Relaxed structures: CaZn2Bi2

Films of CaZn2Bi2 with (10-11) faces were cut to different thicknesses. Each has the bulk's composition, and bare surfaces. Indices refer to the conventional cell of the ordered crystal (P-3m1). The in-plane lattice was held at the bulk's, and all atoms relaxed.

CaZn2Bi2 (P-3m1), relaxed in r2SCAN+SOC:
{"group": "P-3m1", "cell": {"a": 4.575, "c": 7.561}, "sites": [["Bi", "2d", "1/3", "2/3", 0.7465], ["Ca", "1a", 0, 0, 0], ["Zn", "2d", "1/3", "2/3", 0.3708]]}

The (10-11) surface of CaZn2Bi2 (P-3m1), 3.5 Å film, relaxed in r2SCAN:
5
Lattice="8.8578 0.0125 0 -1.1822 4.4086 0 0 0 15.0545" pbc="T T F"
Bi 3.69 3.352 6.751
Zn 1.037 2.641 7.424
Ca 6.483 1.739 7.527
Zn 3.072 0.824 7.631
Bi 0.419 0.112 8.304

The (10-11) surface of CaZn2Bi2 (P-3m1), 3.5 Å film, relaxed in PBEsol:
5
Lattice="8.7553 0 0 -1.1748 4.3808 0 0 0 15.0545" pbc="T T F"
Bi 3.651 3.327 6.721
Zn 1.014 2.62 7.419
Ca 6.406 1.718 7.527
Zn 3.043 0.816 7.636
Bi 0.406 0.109 8.334

The (10-11) surface of CaZn2Bi2 (P-3m1), 3.5 Å film, relaxed in r2SCAN+SOC:
5
Lattice="8.8377 0.0014 0 -1.1851 4.4193 0 0 0 15.0545" pbc="T T F"
Bi 3.697 3.36 6.743
Zn 1.038 2.647 7.435
Ca 6.466 1.734 7.527
Zn 3.057 0.82 7.62
Bi 0.398 0.107 8.311

The (10-11) surface of CaZn2Bi2 (P-3m1), 7.0 Å film, relaxed in r2SCAN:
10
Lattice="8.8578 0.0125 0 -1.1822 4.4086 0 0 0 18.5329" pbc="T T F"
Bi 0.372 0.1 7.205
Bi 3.751 3.369 7.326
Zn 1.18 2.679 7.448
Ca 6.556 1.758 7.916
Zn 3.238 0.868 8.613
Zn 7.353 4.335 9.92
Ca 4.036 3.445 10.616
Zn 0.555 2.512 11.085
Bi 6.841 1.834 11.207
Bi 2.544 0.682 11.328

The (10-11) surface of CaZn2Bi2 (P-3m1), 7.0 Å film, relaxed in PBEsol:
10
Lattice="8.7553 0 0 -1.1748 4.3808 0 0 0 18.5329" pbc="T T F"
Bi 3.754 3.355 7.237
Bi 0.38 0.102 7.284
Zn 1.195 2.668 7.644
Ca 6.499 1.743 8.022
Zn 3.242 0.869 8.547
Zn 7.22 4.284 9.986
Ca 3.963 3.411 10.511
Zn 0.512 2.485 10.889
Bi 2.502 0.671 11.249
Bi 6.708 1.799 11.296

The (10-11) surface of CaZn2Bi2 (P-3m1), 7.0 Å film, relaxed in r2SCAN+SOC:
10
Lattice="8.8377 0.0014 0 -1.1851 4.4193 0 0 0 18.5329" pbc="T T F"
Bi 0.388 0.104 7.227
Bi 3.773 3.38 7.297
Zn 1.196 2.689 7.533
Ca 6.554 1.758 7.948
Zn 3.222 0.864 8.577
Zn 7.339 4.337 9.956
Ca 4.007 3.443 10.585
Zn 0.527 2.51 11
Bi 6.789 1.821 11.236
Bi 2.521 0.676 11.306

The (10-11) surface of CaZn2Bi2 (P-3m1), 10.4 Å film, relaxed in r2SCAN:
15
Lattice="8.8578 0.0125 0 -1.1822 4.4086 0 0 0 22.0114" pbc="T T F"
Bi 0.367 0.098 7.011
Zn 1.152 2.672 7.312
Bi 3.724 3.362 7.488
Ca 6.579 1.764 7.716
Zn 3.458 0.927 8.738
Zn 7.66 4.417 9.764
Bi 7.037 1.887 10.821
Ca 4.109 3.465 11.006
Bi 2.363 0.634 11.19
Zn 0.558 2.512 12.248
Zn 5.942 1.593 13.273
Ca 2.82 0.756 14.295
Bi 4.493 3.568 14.524
Zn 7.065 4.258 14.699
Bi 0.175 2.41 15

The (10-11) surface of CaZn2Bi2 (P-3m1), 10.4 Å film, relaxed in PBEsol:
15
Lattice="8.7553 0 0 -1.1748 4.3808 0 0 0 22.0114" pbc="T T F"
Bi 0.394 0.106 7.083
Zn 1.187 2.666 7.449
Bi 3.763 3.357 7.481
Ca 6.514 1.747 7.838
Zn 3.244 0.87 8.571
Zn 7.512 4.362 9.823
Bi 6.928 1.858 10.893
Ca 4.056 3.436 11.006
Bi 2.359 0.633 11.119
Zn 0.601 2.509 12.189
Zn 6.043 1.621 13.441
Ca 2.773 0.744 14.174
Bi 4.35 3.514 14.531
Zn 6.925 4.205 14.563
Bi 0.138 2.385 14.928

The (10-11) surface of CaZn2Bi2 (P-3m1), 10.4 Å film, relaxed in r2SCAN+SOC:
15
Lattice="8.8377 0.0014 0 -1.1851 4.4193 0 0 0 22.0114" pbc="T T F"
Bi 0.384 0.103 7.016
Zn 1.165 2.681 7.339
Bi 3.743 3.372 7.483
Ca 6.577 1.764 7.725
Zn 3.422 0.918 8.705
Zn 7.634 4.416 9.773
Bi 7.012 1.88 10.829
Ca 4.095 3.467 11.006
Bi 2.363 0.634 11.183
Zn 0.556 2.518 12.239
Zn 5.953 1.596 13.306
Ca 2.798 0.75 14.286
Bi 4.447 3.561 14.529
Zn 7.025 4.252 14.673
Bi 0.153 2.41 14.995
